Relaxed structures: AgGaSTe

In AgGaSTe, every Ag atom was replaced by Li, Cu or Au. Each began in the structure of AgGaSTe, and the atoms and the lattice relaxed within its symmetry.

AgGaSTe (I212121), relaxed in optB88-vdW (VASP):
{"group": "I2_12_12_1", "cell": {"a": 5.868, "b": 6.312, "c": 11.319}, "sites": [["Ag", "4c", 0, 0.25, 0.5925], ["Ga", "4c", 0, 0.25, 0.1169], ["S", "4b", 0.25, 0.4515, 0], ["Te", "4a", 0.2495, 0, 0.25]]}

AgGaSTe (I212121), relaxed in r2SCAN+D3(BJ)-ATM (our DFT code):
{"group": "I2_12_12_1", "cell": {"a": 5.823, "b": 6.269, "c": 11.107}, "sites": [["Ag", "4c", 0, 0.25, 0.5914], ["Ga", "4c", 0, 0.25, 0.1163], ["S", "4b", 0.25, 0.4488, 0], ["Te", "4a", 0.2462, 0, 0.25]]}

AgGaSTe (I212121), relaxed in MS-PBEl (VASP):
{"group": "I2_12_12_1", "cell": {"a": 5.943, "b": 6.279, "c": 11.255}, "sites": [["Ag", "4c", 0, 0.25, 0.6071], ["Ga", "4c", 0, 0.25, 0.1124], ["S", "4b", 0.25, 0.4535, 0], ["Te", "4a", 0.2401, 0, 0.25]]}

AgGaSTe (I212121), relaxed in HISS (our DFT code):
{"group": "I2_12_12_1", "cell": {"a": 5.892, "b": 6.278, "c": 11.099}, "sites": [["Ag", "4c", 0, 0.25, 0.5987], ["Ga", "4c", 0, 0.25, 0.114], ["S", "4b", 0.25, 0.4456, 0], ["Te", "4a", 0.2369, 0, 0.25]]}

AgGaSTe (I212121), relaxed in rev-vdW-DF2 (CP2K):
{"group": "I2_12_12_1", "cell": {"a": 5.822, "b": 6.341, "c": 11.361}, "sites": [["Ag", "4c", 0, 0.25, 0.5856], ["Ga", "4c", 0, 0.25, 0.1188], ["S", "4b", 0.25, 0.45, 0], ["Te", "4a", 0.2452, 0, 0.75]]}

LiGaSTe (I212121), relaxed in PBEsol (our DFT code):
{"group": "I2_12_12_1", "cell": {"a": 5.755, "b": 6.106, "c": 10.878}, "sites": [["Ga", "4c", 0, 0.25, 0.1175], ["Li", "4c", 0, 0.25, 0.5857], ["S", "4b", 0.25, 0.4606, 0], ["Te", "4a", 0.2361, 0, 0.75]]}

LiGaSTe (I212121), relaxed in r2SCAN+D3(BJ)-ATM (our DFT code):
{"group": "I2_12_12_1", "cell": {"a": 5.788, "b": 6.1, "c": 10.897}, "sites": [["Ga", "4c", 0, 0.25, 0.1165], ["Li", "4c", 0, 0.25, 0.588], ["S", "4b", 0.25, 0.4603, 0], ["Te", "4a", 0.2406, 0, 0.75]]}

LiGaSTe (I212121), relaxed in MS-PBEl (VASP):
{"group": "I2_12_12_1", "cell": {"a": 5.862, "b": 6.168, "c": 11.11}, "sites": [["Ga", "4c", 0, 0.25, 0.1161], ["Li", "4c", 0, 0.25, 0.5916], ["S", "4b", 0.25, 0.4585, 0], ["Te", "4a", 0.2455, 0, 0.75]]}

LiGaSTe (I212121), relaxed in HISS (our DFT code):
{"group": "I2_12_12_1", "cell": {"a": 5.789, "b": 6.105, "c": 10.917}, "sites": [["Ga", "4c", 0, 0.25, 0.1159], ["Li", "4c", 0, 0.25, 0.5895], ["S", "4b", 0.25, 0.4574, 0], ["Te", "4a", 0.2448, 0, 0.75]]}

LiGaSTe (I212121), relaxed in HSE06 (VASP):
{"group": "I2_12_12_1", "cell": {"a": 5.808, "b": 6.115, "c": 11.004}, "sites": [["Ga", "4c", 0, 0.25, 0.1159], ["Li", "4c", 0, 0.25, 0.5902], ["S", "4b", 0.25, 0.4597, 0], ["Te", "4a", 0.2427, 0, 0.75]]}

CuGaSTe (I212121), relaxed in r2SCAN+D3(BJ)-ATM (our DFT code):
{"group": "I2_12_12_1", "cell": {"a": 5.63, "b": 5.689, "c": 11.213}, "sites": [["Cu", "4c", 0, 0.25, 0.5989], ["Ga", "4c", 0, 0.25, 0.1143], ["S", "4b", 0.25, 0.4923, 0], ["Te", "4a", 0.2299, 0, 0.75]]}

CuGaSTe (I212121), relaxed in MS-PBEl (VASP):
{"group": "I2_12_12_1", "cell": {"a": 5.682, "b": 5.716, "c": 11.345}, "sites": [["Cu", "4c", 0, 0.25, 0.6022], ["Ga", "4c", 0, 0.25, 0.1152], ["S", "4b", 0.25, 0.4941, 0], ["Te", "4a", 0.2271, 0, 0.75]]}

AuGaSTe (I212121), unstable to distortion according to a learned potential, relaxed in PBEsol (our DFT code):
{"group": "I2_12_12_1", "cell": {"a": 5.796, "b": 5.95, "c": 11.523}, "sites": [["Au", "4c", 0, 0.25, 0.5991], ["Ga", "4c", 0, 0.25, 0.114], ["S", "4b", 0.25, 0.4696, 0], ["Te", "4a", 0.2498, 0, 0.75]]}

AuGaSTe (I212121), unstable to distortion according to a learned potential, relaxed in optB88-vdW (VASP):
{"group": "I2_12_12_1", "cell": {"a": 5.892, "b": 6.136, "c": 11.57}, "sites": [["Au", "4c", 0, 0.25, 0.6019], ["Ga", "4c", 0, 0.25, 0.1138], ["S", "4b", 0.25, 0.4637, 0], ["Te", "4a", 0.247, 0, 0.25]]}

AuGaSTe (I212121), unstable to distortion according to a learned potential, relaxed in r2SCAN+D3(BJ)-ATM (our DFT code):
{"group": "I2_12_12_1", "cell": {"a": 5.83, "b": 6.065, "c": 11.352}, "sites": [["Au", "4c", 0, 0.25, 0.603], ["Ga", "4c", 0, 0.25, 0.113], ["S", "4b", 0.25, 0.4619, 0], ["Te", "4a", 0.2439, 0, 0.25]]}

AuGaSTe (I212121), unstable to distortion according to a learned potential, relaxed in MS-PBEl (VASP):
{"group": "I2_12_12_1", "cell": {"a": 5.937, "b": 6.145, "c": 11.375}, "sites": [["Au", "4c", 0, 0.25, 0.6222], ["Ga", "4c", 0, 0.25, 0.1087], ["S", "4b", 0.25, 0.4663, 0], ["Te", "4a", 0.2381, 0, 0.25]]}

AuGaSTe (I212121), unstable to distortion according to a learned potential, relaxed in HISS (our DFT code):
{"group": "I2_12_12_1", "cell": {"a": 5.894, "b": 6.14, "c": 11.203}, "sites": [["Au", "4c", 0, 0.25, 0.6161], ["Ga", "4c", 0, 0.25, 0.1092], ["S", "4b", 0.25, 0.4577, 0], ["Te", "4a", 0.2328, 0, 0.25]]}

AuGaSTe (I212121), unstable to distortion according to a learned potential, relaxed in HSE06 (VASP):
{"group": "I2_12_12_1", "cell": {"a": 5.915, "b": 6.131, "c": 11.315}, "sites": [["Au", "4c", 0, 0.25, 0.6141], ["Ga", "4c", 0, 0.25, 0.1097], ["S", "4b", 0.25, 0.461, 0], ["Te", "4a", 0.236, 0, 0.25]]}

AuGaSTe (I212121), unstable to distortion according to a learned potential, relaxed in rev-vdW-DF2 (CP2K):
{"group": "I2_12_12_1", "cell": {"a": 5.796, "b": 6.083, "c": 11.761}, "sites": [["Au", "4c", 0, 0.25, 0.5866], ["Ga", "4c", 0, 0.25, 0.1192], ["S", "4b", 0.25, 0.4621, 0], ["Te", "4a", 0.2397, 0, 0.75]]}

AuGaSTe (I212121), held on the lattice of AgGaSTe, relaxed in r2SCAN (our DFT code):
{"group": "I2_12_12_1", "cell": {"a": 5.863, "b": 6.287, "c": 11.164}, "sites": [["Au", "4c", 0, 0.25, 0.6141], ["Ga", "4c", 0, 0.25, 0.1099], ["S", "4b", 0.25, 0.459, 0], ["Te", "4a", 0.2372, 0, 0.25]]}

AuGaSTe (I212121), held on the lattice of AgGaSTe, relaxed in PBEsol (our DFT code):
{"group": "I2_12_12_1", "cell": {"a": 5.778, "b": 6.145, "c": 11.257}, "sites": [["Au", "4c", 0, 0.25, 0.6002], ["Ga", "4c", 0, 0.25, 0.1138], ["S", "4b", 0.25, 0.4676, 0], ["Te", "4a", 0.2495, 0, 0.25]]}

AuGaSTe (I212121), held on the lattice of AgGaSTe, relaxed in r2SCAN+D3(BJ)-ATM (our DFT code):
{"group": "I2_12_12_1", "cell": {"a": 5.822, "b": 6.269, "c": 11.108}, "sites": [["Au", "4c", 0, 0.25, 0.6091], ["Ga", "4c", 0, 0.25, 0.1114], ["S", "4b", 0.25, 0.4591, 0], ["Te", "4a", 0.2403, 0, 0.25]]}

AuGaSTe (I212121), held on the lattice of AgGaSTe, relaxed in MS-PBEl (VASP):
{"group": "I2_12_12_1", "cell": {"a": 5.946, "b": 6.278, "c": 11.255}, "sites": [["Au", "4c", 0, 0.25, 0.6317], ["Ga", "4c", 0, 0.25, 0.1058], ["S", "4b", 0.25, 0.4619, 0], ["Te", "4a", 0.2318, 0, 0.25]]}

AuGaSTe (I212121), held on the lattice of AgGaSTe, relaxed in HISS (our DFT code):
{"group": "I2_12_12_1", "cell": {"a": 5.901, "b": 6.28, "c": 11.091}, "sites": [["Au", "4c", 0, 0.25, 0.623], ["Ga", "4c", 0, 0.25, 0.1076], ["S", "4b", 0.25, 0.4543, 0], ["Te", "4a", 0.2291, 0, 0.25]]}

AuGaSTe (I212121), held on the lattice of AgGaSTe, relaxed in HSE06 (VASP):
{"group": "I2_12_12_1", "cell": {"a": 5.917, "b": 6.283, "c": 11.198}, "sites": [["Au", "4c", 0, 0.25, 0.6216], ["Ga", "4c", 0, 0.25, 0.1077], ["S", "4b", 0.25, 0.4578, 0], ["Te", "4a", 0.2317, 0, 0.25]]}
